YInSe2 (Amm2)

This crystal was modelled from LaGaSe2 (Pm) by replacing La by Pr, then replacing Ga by In, then replacing Pr by Y.

How was it computed?
PBEsol: plane-wave DFT (our DFT code), gave the structure
r2SCAN+SOC: meta-GGA DFT (VASP), at the PBEsol geometry
SevenNet-0: machine-learned potential, relaxed for itself
r2SCAN: meta-GGA DFT (VASP), relaxed for itself

Computing times, on virtual CPUs of a shared AMD EPYC server
Method | k-points | One run
PBEsol (our DFT code) | 10×9×10 | 79 s on 1 CPU
r2SCAN (VASP) | 10×9×10 | not given
r2SCAN+SOC (VASP) | 10×9×10 | not given
MVS (VASP) | 10×9×10 | not given
HSE06 (our DFT code) | 10×9×10 | 2.4 min on 16 CPUs
SevenNet-0 | n/a | under 1 s on 1 CPU
One run is the wall time to compute the 4-atom cell from scratch, at fixed geometry with those k-points, plus any analysis of its bands, orbitals and charges, which differs between methods.

Where are the atoms?
data_YInSe2
_symmetry_space_group_name_H-M 'Amm2'
_symmetry_Int_Tables_number 38
_cell_length_a 4.237
_cell_length_b 3.986
_cell_length_c 11.044
_cell_angle_alpha 90
_cell_angle_beta 90
_cell_angle_gamma 90
loop_
_atom_site_label
_atom_site_fract_x
_atom_site_fract_y
_atom_site_fract_z
In1 0.5 0 0.1743
Se1 0 0 0.6818
Se2 0.5 0 0.4116
Y1 0 0 0.9709

What does the calculation predict?
Band gap (eV): r2SCAN+SOC gives 0.25
Formation energy (eV/atom): PBEsol gives −1.240, SevenNet-0 gives −1.125, r2SCAN gives −1.409
Volume per atom (Å³): PBEsol gives 23.32, SevenNet-0 gives 25.25, r2SCAN gives 24.27
Bulk modulus (GPa): PBEsol gives 66, r2SCAN gives 62
Shear modulus (GPa): PBEsol gives 39, r2SCAN gives 36
Debye temperature from elasticity (K): PBEsol gives 285, r2SCAN gives 277
Highest TO phonon at Γ (cm⁻¹): PBEsol gives 208, SevenNet-0 gives 141, r2SCAN gives 211

What is known of its stability?
At 0 K, PBEsol finds no imaginary vibration at the zone centre, though SevenNet-0 finds it unstable against strain.